Relaxed structures: TaNbWSi6

Films of TaNbWSi6 were cut with (010), (100) or (110) faces. Each has the bulk's composition, and bare surfaces. Indices refer to the conventional cell of the ordered crystal (Fmm2). The in-plane lattice was held at the bulk's, and all atoms relaxed.

TaNbWSi6 (Fmm2), relaxed in r2SCAN+D3(BJ)-ATM:
{"group": "Fmm2", "cell": {"a": 4.587, "b": 8.012, "c": 13.734}, "sites": [["Nb", "4a", 0, 0, 0.9997], ["Si", "8c", 0, 0.167, 0.1665], ["Si", "8c", 0, 0.1671, 0.5013], ["Si", "8c", 0, 0.1674, 0.8322], ["Ta", "4a", 0, 0, 0.3333], ["W", "4a", 0, 0, 0.667]]}

The (010) surface of TaNbWSi6 (Fmm2), 8.0 Å film, relaxed in r2SCAN:
18
Lattice="7.2667 -0.0009 0 -1.4584 4.3677 0 0 0 19.7074" pbc="T T F"
Si 4.362 1.456 6.658
Si 1.543 2.942 6.718
Si 5.709 4.333 6.721
Ta 2.181 0.728 7.808
Nb 6.536 2.182 7.809
W 3.63 3.639 7.968
Si 4.362 1.456 9.2
Si 1.468 2.917 9.236
Si 5.79 4.361 9.234
Si 2.197 0.734 10.471
Si 6.519 2.177 10.473
Si 3.632 3.64 10.507
W 4.359 1.455 11.74
Nb 7.265 -0.001 11.898
Ta 1.452 2.912 11.899
Si 2.272 0.759 12.99
Si 6.438 2.15 12.986
Si 3.633 3.64 13.049

The (010) surface of TaNbWSi6 (Fmm2), 8.0 Å film, relaxed in PBEsol:
18
Lattice="7.2382 0 0 -1.4521 4.3489 0 0 0 19.7074" pbc="T T F"
Si 4.347 1.452 6.641
Si 1.535 2.929 6.699
Si 5.687 4.316 6.705
Ta 2.172 0.725 7.807
Nb -0.726 2.174 7.811
W 3.615 3.624 7.964
Si 4.345 1.451 9.198
Si 1.457 2.904 9.231
Si 5.771 4.344 9.229
Si 2.184 0.729 10.476
Si 6.497 2.169 10.478
Si 3.619 3.625 10.51
W 4.342 1.45 11.743
Nb 0 0 11.897
Ta 1.445 2.9 11.9
Si 2.261 0.755 13.008
Si 6.413 2.141 13.002
Si 3.621 3.626 13.066

The (010) surface of TaNbWSi6 (Fmm2), 8.0 Å film, relaxed in r2SCAN+D3(BJ)-ATM:
18
Lattice="7.2398 -0.0006 0 -1.4528 4.351 0 0 0 19.7074" pbc="T T F"
Si 4.347 1.451 6.655
Si 1.538 2.931 6.715
Si 5.687 4.317 6.72
Ta 2.172 0.725 7.81
Nb -0.727 2.175 7.813
W 3.616 3.625 7.971
Si 4.346 1.451 9.202
Si 1.461 2.906 9.237
Si 5.77 4.345 9.235
Si 2.188 0.73 10.47
Si 6.496 2.169 10.473
Si 3.619 3.626 10.506
W 4.342 1.45 11.737
Nb 0 0 11.895
Ta 1.446 2.901 11.897
Si 2.264 0.756 12.992
Si 6.413 2.141 12.988
Si 3.62 3.627 13.052

The (100) surface of TaNbWSi6 (Fmm2), 9.2 Å film, relaxed in r2SCAN+D3(BJ)-ATM:
36
Lattice="7.95 -0.0111 0 -3.9031 6.9259 0 0 0 19.8774" pbc="T T F"
Nb 2.013 3.464 6.409
Si 0.537 1.139 6.465
Si 3.445 1.144 6.467
Si -0.673 3.402 6.525
Si 4.737 3.351 6.467
Ta -1.924 5.767 6.453
Si 0.752 5.835 6.525
Si 3.317 5.889 6.465
W 5.962 1.153 6.771
Si 1.336 2.337 8.705
Si -2.564 4.615 8.738
Si 2.663 4.605 8.705
Si -1.232 6.89 8.738
Ta 3.98 2.312 8.8
W 0.051 4.612 8.772
Nb -3.87 6.907 8.815
Si -1.292 2.305 8.855
Si 1.404 6.912 8.855
Si -0.619 3.454 11.022
Si 0.732 5.763 11.022
Si 3.363 1.146 11.14
W 5.977 1.144 11.106
Nb 2.056 3.438 11.062
Si 4.694 3.422 11.14
Ta -1.947 5.781 11.077
Si 0.64 1.148 11.173
Si 3.359 5.795 11.173
W 0.035 4.621 13.106
Ta 4.003 2.299 13.425
Si -1.272 2.378 13.353
Si 1.294 2.431 13.412
Si -2.481 4.612 13.41
Si 2.561 4.596 13.412
Si -1.19 6.82 13.41
Si 1.351 6.859 13.353
Nb 7.939 -0.005 13.469

The (110) surface of TaNbWSi6 (Fmm2), 8.0 Å film, relaxed in r2SCAN:
36
Lattice="4.629 0 0 0 13.7847 0 0 0 20.3062" pbc="T T F"
Si 2.946 0.104 6.367
Si 2.931 4.477 6.369
Si 2.861 9.217 6.413
Nb 3.433 6.862 7.188
Ta 3.423 11.538 7.243
W 3.437 2.295 7.382
Si 0.049 0.033 7.908
Si 0.068 4.562 7.868
Si 0.046 9.196 7.882
Si 1.158 6.932 8.413
Si 1.147 11.453 8.447
Si 1.156 2.282 8.471
Ta 2.357 4.631 9.165
W 2.356 9.192 9.191
Nb 2.344 13.733 9.205
Si 3.527 6.943 9.777
Si 3.52 11.434 9.835
Si 3.497 2.286 9.865
Si 0.077 9.178 10.442
Si 0.047 0.051 10.529
Si 0.054 4.542 10.471
W 1.218 2.3 11.115
Nb 1.23 6.84 11.102
Ta 1.217 11.523 11.142
Si 2.418 9.175 11.835
Si 2.416 0.04 11.893
Si 2.427 4.561 11.859
Si 3.528 2.304 12.424
Si 3.525 6.925 12.398
Si 3.506 11.454 12.438
W 0.137 9.187 12.924
Ta 0.151 4.645 13.063
Nb 0.141 13.754 13.118
Si 0.713 2.324 13.893
Si 0.629 6.997 13.939
Si 0.643 11.369 13.937

The (110) surface of TaNbWSi6 (Fmm2), 8.0 Å film, relaxed in PBEsol:
36
Lattice="4.626 0 0 0 13.7312 0 0 0 20.3062" pbc="T T F"
Si 2.862 0.104 6.414
Si 2.854 4.467 6.415
Si 2.745 9.177 6.478
Nb 3.42 6.838 7.203
Ta 3.413 11.49 7.247
W 3.424 2.288 7.395
Si 0.049 0.03 7.885
Si 0.065 4.549 7.852
Si 0.041 9.158 7.853
Si 1.15 6.904 8.421
Si 1.143 11.408 8.45
Si 1.147 2.274 8.468
Ta 2.35 4.611 9.173
W 2.356 9.155 9.202
Nb 2.339 13.681 9.207
Si 3.524 6.908 9.788
Si 3.518 11.397 9.836
Si 3.492 2.276 9.876
Si 0.08 9.142 10.43
Si 0.048 0.043 10.518
Si 0.054 4.532 10.47
W 1.216 2.289 11.105
Nb 1.233 6.816 11.099
Ta 1.222 11.477 11.133
Si 2.425 9.139 11.838
Si 2.421 0.038 11.885
Si 2.429 4.542 11.856
Si 3.523 6.896 12.421
Si 3.531 2.292 12.453
Si 3.507 11.415 12.455
W 0.148 9.154 12.911
Ta 0.159 4.624 13.059
Nb 0.152 13.703 13.103
Si 0.827 2.311 13.828
Si 0.71 6.97 13.892
Si 0.718 11.333 13.891

The (110) surface of TaNbWSi6 (Fmm2), 8.0 Å film, relaxed in r2SCAN+D3(BJ)-ATM:
36
Lattice="4.6161 0 0 0 13.7339 0 0 0 20.3062" pbc="T T F"
Si 2.935 0.104 6.368
Si 2.919 4.461 6.372
Si 2.848 9.182 6.412
Nb 3.422 6.837 7.192
Ta 3.413 11.494 7.245
W 3.424 2.286 7.388
Si 0.048 0.032 7.911
Si 0.065 4.546 7.873
Si 0.045 9.162 7.884
Si 1.153 6.907 8.419
Si 1.148 2.275 8.479
Si 1.143 11.411 8.452
Ta 2.348 4.613 9.167
W 2.351 9.158 9.19
Nb 2.336 13.683 9.206
Si 3.519 6.915 9.779
Si 3.513 11.394 9.835
Si 3.488 2.278 9.868
Si 0.076 9.145 10.438
Si 0.045 0.048 10.528
Si 0.051 4.528 10.471
W 1.213 2.291 11.116
Nb 1.228 6.816 11.1
Ta 1.216 11.48 11.14
Si 2.416 9.142 11.827
Si 2.412 0.04 11.888
Si 2.421 4.544 11.854
Si 3.519 2.295 12.423
Si 3.516 6.899 12.395
Si 3.499 11.413 12.433
W 0.141 9.153 12.918
Ta 0.151 4.627 13.061
Nb 0.143 13.704 13.114
Si 0.717 2.315 13.894
Si 0.63 6.971 13.938
Si 0.645 11.328 13.934
